Relaxed structures: SrFe12O19

One point defect at a time was put into SrFe12O19: O vacancy (site 5 of 5); Fe vacancy (site 1 of 5). The perfect cell has 64 atoms. Its lattice was held, and the atoms relaxed.

SrFe12O19 (P63/mmc), spin-polarized, relaxed in r2SCAN:
{"group": "P6_3/mmc", "cell": {"a": 5.864, "c": 22.733}, "sites": [["Fe", "2a", 0, 0, 0], ["Fe", "2b", 0, 0, 0.25], ["Fe", "4f", "1/3", "2/3", 0.0278], ["Fe", "4f", "1/3", "2/3", 0.191], ["Fe", "12k", 0.1681, 0.3362, 0.6099], ["O", "4e", 0, 0, 0.1539], ["O", "4f", "1/3", "2/3", 0.5554], ["O", "6h", 0.1824, 0.3649, 0.25], ["O", "12k", 0.0131, 0.5066, 0.6526], ["O", "12k", 0.156, 0.3121, 0.0535], ["Sr", "2d", "1/3", "2/3", 0.75]]}

SrFe12O19 (P63/mmc), spin-polarized, relaxed in PBEsol (doubtful):
{"group": "P6_3/mmc", "cell": {"a": 5.576, "c": 21.878}, "sites": [["Fe", "2a", 0, 0, 0], ["Fe", "2b", 0, 0, 0.25], ["Fe", "4f", "1/3", "2/3", 0.0249], ["Fe", "4f", "1/3", "2/3", 0.1928], ["Fe", "12k", 0.1635, 0.3269, 0.6106], ["O", "4e", 0, 0, 0.1589], ["O", "4f", "1/3", "2/3", 0.5617], ["O", "6h", 0.185, 0.3699, 0.25], ["O", "12k", 0.0091, 0.5045, 0.6531], ["O", "12k", 0.1511, 0.3022, 0.0559], ["Sr", "2d", "1/3", "2/3", 0.75]]}

A neutral O vacancy (site 5 of 5) in SrFe12O19 (P63/mmc), 64-atom cell, spin-polarized, relaxed in r2SCAN:
63
Lattice="5.8638 0 0 -2.9319 5.0782 0 0 0 22.7333" pbc="T T T"
Fe 0 3.43 0.617
O 0 1.626 1.169
O -1.56 4.339 1.179
O 1.56 4.339 1.179
O 2.932 1.726 1.263
Fe 1.477 0.885 2.486
Fe 4.387 0.885 2.486
Fe 2.932 3.407 2.475
O 1.518 2.546 3.443
O 4.346 2.546 3.443
O 0 0.032 3.478
O 2.932 0.103 3.467
Fe 0 3.414 4.335
Fe 0 0.005 5.691
Sr 2.932 1.704 5.681
O 0 1.856 5.672
O -1.33 4.153 5.686
O 1.33 4.153 5.686
Fe 0 3.368 7.028
O 2.932 0.041 7.912
O 1.522 2.48 7.904
O 4.342 2.48 7.904
O 2.932 5.056 7.883
Fe 1.479 0.828 8.882
Fe 4.385 0.828 8.882
Fe 2.932 3.345 8.877
O 2.932 1.662 10.118
O 0 1.545 10.178
O -1.558 4.249 10.17
O 1.558 4.249 10.17
Fe 0 3.347 10.758
Fe 2.932 5.029 11.381
Fe 2.932 1.633 12.006
O 1.377 0.73 12.618
O 4.487 0.73 12.618
O 2.932 3.434 12.621
O 0 3.325 12.663
Fe 0 1.642 13.868
Fe -1.464 4.154 13.879
Fe 1.464 4.154 13.879
O -1.398 2.5 14.895
O 1.398 2.5 14.895
O 0 4.94 14.874
O 2.932 5.035 14.92
Fe 2.932 1.603 15.699
O 2.932 3.234 16.984
Sr 0 3.415 16.956
Fe 0 0.03 17.07
O 1.685 0.807 17.207
O 4.179 0.807 17.207
Fe 2.932 1.917 18.341
O 0 0.029 19.231
O -1.359 2.716 19.166
O 1.359 2.716 19.166
Fe 0 1.748 20.175
Fe -1.451 4.261 20.283
Fe 1.451 4.261 20.283
O 1.398 0.845 21.409
O 4.466 0.845 21.409
O 0 3.434 21.437
O 2.932 3.513 21.519
Fe 2.932 1.723 22.118
Fe 0 0.053 22.703

A neutral O vacancy (site 5 of 5) in SrFe12O19 (P63/mmc), 64-atom cell, spin-polarized, relaxed in PBEsol (doubtful):
63
Lattice="5.5763 0 0 -2.7882 4.8293 0 0 0 21.8782" pbc="T T T"
Fe 0 3.276 0.517
O 0 1.524 1.201
O -1.521 4.15 1.207
O 1.521 4.15 1.207
O 2.788 1.64 1.336
Fe 1.378 0.84 2.383
Fe 4.198 0.84 2.383
Fe 2.788 3.276 2.378
O 2.788 0.072 3.333
O 1.427 2.437 3.328
O 4.149 2.437 3.328
O 0 0.035 3.391
Fe 0 3.25 4.204
Fe 0 0.015 5.463
Sr 2.788 1.626 5.473
O 0 1.831 5.461
O -1.216 3.936 5.48
O 1.216 3.936 5.48
Fe 0 3.22 6.74
O 2.788 0.031 7.618
O 1.422 2.387 7.616
O 4.154 2.387 7.616
O 2.788 4.819 7.555
Fe 1.38 0.784 8.563
Fe 4.196 0.784 8.563
Fe 2.788 3.222 8.56
O 2.788 1.595 9.62
O 0 1.433 9.748
O -1.519 4.08 9.735
O 1.519 4.08 9.735
Fe 0 3.194 10.396
Fe 2.788 4.788 10.951
Fe 2.788 1.556 11.504
O 1.271 0.668 12.166
O 4.305 0.668 12.166
O 2.788 3.317 12.157
O 0 3.158 12.284
Fe 0 1.53 13.332
Fe -1.406 3.963 13.338
Fe 1.406 3.963 13.338
O 1.362 2.357 14.288
O 4.214 2.357 14.288
O 0 4.719 14.299
O 2.788 4.771 14.347
Fe 2.788 1.533 15.177
Fe 2.788 4.793 16.325
O 2.788 2.983 16.379
Sr 0 3.156 16.361
O 1.597 0.825 16.498
O 3.98 0.825 16.498
Fe 2.788 1.643 17.683
O 0 0.017 18.454
O -1.34 2.528 18.5
O 1.34 2.528 18.5
Fe -1.339 4.132 19.422
Fe 1.339 4.132 19.422
Fe 0 1.649 19.459
O 0 3.308 20.49
O 1.254 0.78 20.63
O 4.322 0.78 20.63
O 2.788 3.374 20.808
Fe 2.788 1.622 21.327
Fe 0 0.043 21.867

A neutral Fe vacancy (site 1 of 5) in SrFe12O19 (P63/mmc), 64-atom cell, spin-polarized, relaxed in r2SCAN:
{"group": "P-3m1", "cell": {"a": 5.864, "c": 22.733}, "sites": [["Fe", "1b", 0, 0, 0.5], ["Fe", "2c", 0, 0, 0.2406], ["Fe", "2d", "1/3", "2/3", 0.0317], ["Fe", "2d", "1/3", "2/3", 0.1868], ["Fe", "2d", "1/3", "2/3", 0.3064], ["Fe", "2d", "1/3", "2/3", 0.4728], ["Fe", "6i", 0.1665, 0.3331, 0.8971], ["Fe", "6i", 0.1677, 0.3354, 0.6113], ["O", "2c", 0, 0, 0.152], ["O", "2c", 0, 0, 0.3455], ["O", "2d", "1/3", "2/3", 0.5564], ["O", "2d", "1/3", "2/3", 0.947], ["O", "6i", 0.011, 0.5055, 0.6542], ["O", "6i", 0.0172, 0.5086, 0.8501], ["O", "6i", 0.1563, 0.3126, 0.4462], ["O", "6i", 0.1606, 0.3212, 0.0577], ["O", "6i", 0.1833, 0.3666, 0.2467], ["Sr", "2d", "1/3", "2/3", 0.7541]]}

A neutral Fe vacancy (site 1 of 5) in SrFe12O19 (P63/mmc), 64-atom cell, spin-polarized, relaxed in PBEsol (doubtful):
{"group": "P-3m1", "cell": {"a": 5.576, "c": 21.878}, "sites": [["Fe", "1b", 0, 0, 0.5], ["Fe", "2c", 0, 0, 0.2462], ["Fe", "2d", "1/3", "2/3", 0.028], ["Fe", "2d", "1/3", "2/3", 0.1909], ["Fe", "2d", "1/3", "2/3", 0.3072], ["Fe", "2d", "1/3", "2/3", 0.4747], ["Fe", "6i", 0.1627, 0.3254, 0.8936], ["Fe", "6i", 0.1648, 0.3295, 0.6094], ["O", "2c", 0, 0, 0.1553], ["O", "2c", 0, 0, 0.3446], ["O", "2d", "1/3", "2/3", 0.5609], ["O", "2d", "1/3", "2/3", 0.9396], ["O", "6i", 0.0073, 0.5036, 0.6523], ["O", "6i", 0.0104, 0.5052, 0.848], ["O", "6i", 0.1511, 0.3021, 0.4446], ["O", "6i", 0.1573, 0.3147, 0.0589], ["O", "6i", 0.188, 0.376, 0.25], ["Sr", "2d", "1/3", "2/3", 0.7513]]}
